Relaxed structures: In4AsSb3

In In4AsSb3, every In atom was replaced by Al or Ga. Each began in the structure of In4AsSb3, and the atoms and the lattice relaxed within its symmetry.

In4AsSb3 (P3m1), relaxed in BEEF-vdW (VASP):
{"group": "P3m1", "cell": {"a": 4.639, "c": 15.293}, "sites": [["As", "1a", 0, 0, 0.3184], ["In", "1a", 0, 0, 0.0089], ["In", "1a", 0, 0, 0.496], ["In", "1c", "2/3", "1/3", 0.2661], ["In", "1c", "2/3", "1/3", 0.7524], ["Sb", "1a", 0, 0, 0.8193], ["Sb", "1c", "2/3", "1/3", 0.0756], ["Sb", "1c", "2/3", "1/3", 0.5632]]}

In4AsSb3 (P3m1), relaxed in LDA (CP2K):
{"group": "P3m1", "cell": {"a": 4.486, "c": 14.768}, "sites": [["As", "1a", 0, 0, 0.3179], ["In", "1a", 0, 0, 0.009], ["In", "1a", 0, 0, 0.4962], ["In", "1c", "2/3", "1/3", 0.2661], ["In", "1c", "2/3", "1/3", 0.7526], ["Sb", "1a", 0, 0, 0.8194], ["Sb", "1c", "2/3", "1/3", 0.0756], ["Sb", "1c", "2/3", "1/3", 0.5632]]}

Al4AsSb3 (P3m1), relaxed in BEEF-vdW (VASP):
{"group": "P3m1", "cell": {"a": 4.319, "c": 14.258}, "sites": [["Al", "1a", 0, 0, 0.0093], ["Al", "1a", 0, 0, 0.4946], ["Al", "1c", "2/3", "1/3", 0.2668], ["Al", "1c", "2/3", "1/3", 0.7523], ["As", "1a", 0, 0, 0.3186], ["Sb", "1a", 0, 0, 0.8194], ["Sb", "1c", "2/3", "1/3", 0.0765], ["Sb", "1c", "2/3", "1/3", 0.5625]]}

Ga4AsSb3 (P3m1), held on the lattice of In4AsSb3, relaxed in r2SCAN (our DFT code):
{"group": "P3m1", "cell": {"a": 4.548, "c": 14.972}, "sites": [["As", "1c", "2/3", "1/3", 0.6784], ["Ga", "1b", "1/3", "2/3", 0.2473], ["Ga", "1b", "1/3", "2/3", 0.734], ["Ga", "1c", "2/3", "1/3", 0.5033], ["Ga", "1c", "2/3", "1/3", 0.9909], ["Sb", "1b", "1/3", "2/3", 0.4378], ["Sb", "1b", "1/3", "2/3", 0.9262], ["Sb", "1c", "2/3", "1/3", 0.1822]]}

Ga4AsSb3 (P3m1), held on the lattice of In4AsSb3, relaxed in PBEsol (our DFT code):
{"group": "P3m1", "cell": {"a": 4.524, "c": 14.883}, "sites": [["As", "1c", "2/3", "1/3", 0.6788], ["Ga", "1b", "1/3", "2/3", 0.2473], ["Ga", "1b", "1/3", "2/3", 0.7338], ["Ga", "1c", "2/3", "1/3", 0.5033], ["Ga", "1c", "2/3", "1/3", 0.9908], ["Sb", "1b", "1/3", "2/3", 0.4378], ["Sb", "1b", "1/3", "2/3", 0.9261], ["Sb", "1c", "2/3", "1/3", 0.182]]}
